Relaxed structures: TiMoSe2Te2

In strained TiMoSe2Te2, one Se atom in 8 was replaced by As, Br or Sb. All runs used one cell of 24 atoms, in which the atoms and the lattice normal to the strained plane relaxed.

TiMoSe2Te2 (P-6m2), under -0.8% of biaxial strain in the (0001) plane (on the ordered crystal's own axes), relaxed in PBE+D3(BJ) (VASP):
{"group": "P-6m2", "cell": {"a": 3.381, "c": 13.361}, "sites": [["Mo", "1c", "1/3", "2/3", 0], ["Se", "2i", "2/3", "1/3", 0.1228], ["Te", "2h", "1/3", "2/3", 0.3563], ["Ti", "1f", "2/3", "1/3", 0.5]]}

As substituting for Se in TiMoSe2Te2 (P-6m2), under -0.8% of biaxial strain in the (0001) plane (on the ordered crystal's own axes), 1 in 8, relaxed in PBE+D3(BJ) (VASP):
{"group": "P3m1", "cell": {"a": 6.763, "c": 13.245}, "sites": [["As", "1a", 0, 0, 0.1264], ["Mo", "1b", "1/3", "2/3", 0.002], ["Mo", "3d", 0.3329, 0.1664, 0.0012], ["Se", "1a", 0, 0, 0.8786], ["Se", "3d", 0.0019, 0.5009, 0.8781], ["Se", "3d", 0.5004, 0.0008, 0.1245], ["Te", "1b", "1/3", "2/3", 0.3532], ["Te", "1b", "1/3", "2/3", 0.6442], ["Te", "3d", 0.3316, 0.1658, 0.3524], ["Te", "3d", 0.3333, 0.1667, 0.6447], ["Ti", "1a", 0, 0, 0.4984], ["Ti", "3d", 0.5004, 0.0007, 0.4982]]}

Br substituting for Se in TiMoSe2Te2 (P-6m2), under -0.8% of biaxial strain in the (0001) plane (on the ordered crystal's own axes), 1 in 8, relaxed in PBE+D3(BJ) (VASP):
{"group": "P3m1", "cell": {"a": 6.763, "c": 13.322}, "sites": [["Br", "1a", 0, 0, 0.1281], ["Mo", "1b", "1/3", "2/3", 0.9987], ["Mo", "3d", 0.3387, 0.1694, 0.9994], ["Se", "1a", 0, 0, 0.8781], ["Se", "3d", 0.0007, 0.5003, 0.1227], ["Se", "3d", 0.5009, 0.0019, 0.8754], ["Te", "1b", "1/3", "2/3", 0.3564], ["Te", "1b", "1/3", "2/3", 0.644], ["Te", "3d", 0.3333, 0.1666, 0.6438], ["Te", "3d", 0.3338, 0.1669, 0.3567], ["Ti", "1a", 0, 0, 0.5001], ["Ti", "3d", 0.0003, 0.5001, 0.5003]]}

Sb substituting for Se in TiMoSe2Te2 (P-6m2), under -0.8% of biaxial strain in the (0001) plane (on the ordered crystal's own axes), 1 in 8, relaxed in PBE+D3(BJ) (VASP):
{"group": "P3m1", "cell": {"a": 6.763, "c": 13.348}, "sites": [["Mo", "1b", "1/3", "2/3", 0.9993], ["Mo", "3d", 0.3386, 0.1693, 0.9975], ["Sb", "1a", 0, 0, 0.1391], ["Se", "1a", 0, 0, 0.8795], ["Se", "3d", 0.0028, 0.5014, 0.8753], ["Se", "3d", 0.5005, 0.001, 0.1213], ["Te", "1b", "1/3", "2/3", 0.3554], ["Te", "1b", "1/3", "2/3", 0.6448], ["Te", "3d", 0.3326, 0.1663, 0.6451], ["Te", "3d", 0.3328, 0.1664, 0.3555], ["Ti", "1a", 0, 0, 0.4984], ["Ti", "3d", 0.5003, 0.0005, 0.4999]]}
